Relaxed structures: WMoN2

A uniaxial stress strained WMoN2 along [001]. Positive strain is tensile. Indices refer to the conventional cell of the ordered crystal (Pmm2). On the hexagonal axes of the simpler crystal in which Mo and W aren't told apart, [001] is of the type <10-10>. The atoms and the rest of the lattice relaxed, so that the only stress is the imposed one.

WMoN2 (Pmm2), -1.2% uniaxial strain along [001], relaxed in PBEsol (VASP):
{"group": "Pmm2", "cell": {"a": 2.852, "b": 2.862, "c": 4.88}, "sites": [["Mo", "1d", 0.5, 0.5, 0.4948], ["N", "1a", 0, 0, 0.3304], ["N", "1c", 0.5, 0, 0.8374], ["W", "1b", 0, 0.5, 0.0041]]}

WMoN2 (Pmm2), -2.4% uniaxial strain along [001], relaxed in PBEsol (VASP):
{"group": "Pmm2", "cell": {"a": 2.859, "b": 2.873, "c": 4.82}, "sites": [["Mo", "1d", 0.5, 0.5, 0.4946], ["N", "1a", 0, 0, 0.3312], ["N", "1c", 0.5, 0, 0.8376], ["W", "1b", 0, 0.5, 0.0033]]}

WMoN2 (Pmm2), -3.6% uniaxial strain along [001], relaxed in PBEsol (VASP):
{"group": "Pmm2", "cell": {"a": 2.867, "b": 2.882, "c": 4.761}, "sites": [["Mo", "1d", 0.5, 0.5, 0.4944], ["N", "1a", 0, 0, 0.3319], ["N", "1c", 0.5, 0, 0.8378], ["W", "1b", 0, 0.5, 0.0025]]}

WMoN2 (Pmm2), -3.6% uniaxial strain along [001], other dimensions held, relaxed in PBEsol (VASP):
{"group": "Pmm2", "cell": {"a": 2.846, "b": 2.852, "c": 4.761}, "sites": [["Mo", "1d", 0.5, 0.5, 0.4948], ["N", "1a", 0, 0, 0.332], ["N", "1c", 0.5, 0, 0.8375], ["W", "1b", 0, 0.5, 0.0024]]}
